Computed properties of Sr2MgBr6 (C2/m)

This crystal was derived from Sr2MgI6 (C2/m) by replacing I by Br.

The geometry is from r2SCAN+D3(BJ) (VASP, 450 eV cutoff) under symmetry constraints. Single-point runs followed with the hybrid HSE06+D3(BJ) (VASP). Values from rev-vdW-DF2 (VASP) follow a separate relaxation.

Computing times, on virtual CPUs of a shared Intel Xeon server
Method | k-points | One run
r2SCAN+D3(BJ) (VASP) | 6×6×3 | not given
rev-vdW-DF2 (VASP) | 6×6×3 | not given
GLLB-SC (GPAW) | 6×6×3 | 5.3 min on 2 CPUs
DSH (VASP) | 3×3×2 | not given
HSE06+D3(BJ) (VASP) | 3×3×2 | not given
HSE06+BSE (VASP) | 5×5×2 | not given
One run is the wall time to compute the 9-atom cell from scratch, at fixed geometry with those k-points, plus any analysis of its bands, orbitals and charges, which differs between methods. One run of DSH (VASP) leaves out the run for its permittivity. The time of a method with +BSE in its name includes its semilocal bands and screening, but not the run whose gap it borrows.

An atom moved by 1.0 Å as the cell relaxed, so its bonds may not be those that it was built with. The cell's proportions changed by 25% as it relaxed. The formation energy's elemental references include the Br2 molecule.

The crystal is monoclinic (C2/m). Its primitive cell in POSCAR format:
Sr2MgBr6
1.0
0 -4.2497 0
-6.3332 2.1249 -0.8987
1.6838 0 -9.5823
Mg Sr Br
1 2 6
Direct
0 0 0
0.7432 0.4864 0.2791
0.2568 0.5136 0.7209
0.9331 0.8662 0.7534
0.0669 0.1338 0.2466
0.639 0.278 0.5632
0.361 0.722 0.4368
0.6383 0.2766 0.9466
0.3617 0.7234 0.0534

Band gap (eV): r2SCAN+D3(BJ) gives 4.07, HSE06+D3(BJ) gives 4.51, rev-vdW-DF2 gives 3.24
Formation energy (eV/atom): r2SCAN+D3(BJ) gives −2.338, rev-vdW-DF2 gives −2.165
Volume per atom (Å³): r2SCAN+D3(BJ) gives 29.37, rev-vdW-DF2 gives 29.40
Bulk modulus (GPa): r2SCAN+D3(BJ) gives 26, rev-vdW-DF2 gives 25

In r2SCAN+D3(BJ) the gap is direct; the valence edge is mainly Br p. GLLB-SC in the program GPAW disagrees on the band gap, giving 6.34 eV. The hybrid DSH in the program VASP disagrees on the band gap, giving 5.69 eV. Excitons were added by the Bethe-Salpeter equation (HSE06+BSE, in VASP), on PBEsol bands moved rigidly to the gap of HSE06+D3(BJ). The equation's k-mesh and limited bands can put its refractive index 5% off, or 10% near the absorption edge. HSE06's gap is often 1 to 3 eV too narrow in a wide-gap crystal, and about 1 eV in a thin film, which puts the excitons too low by as much, and an index up to 15% too high. In HSE06+BSE, the mean refractive index at 589 nm is 2.10.

At 0 K, rev-vdW-DF2 finds no imaginary vibration at the zone centre.